Relaxed structures: LiRhO2

In LiRhO2, every Li atom was replaced by Na or Cu. Each began in the structure of LiRhO2, and the atoms and the lattice relaxed within its symmetry.

NaRhO2 (Fd-3m), relaxed in PBE (VASP):
{"group": "Fd-3m", "origin": 2, "cell": {"a": 8.924}, "sites": [["Na", "16d", 0, 0, 0.5], ["O", "32e", 0.017, 0.017, 0.233], ["Rh", "16c", 0, 0, 0]]}

CuRhO2 (I41/amd), unstable to distortion according to a learned potential, relaxed in PBE (VASP):
{"group": "I4_1/amd", "origin": 2, "cell": {"a": 5.862, "c": 10.116}, "sites": [["Cu", "8c", 0, 0, 0], ["O", "16h", 0, 0.0054, 0.7061], ["Rh", "8d", 0, 0, 0.5]]}
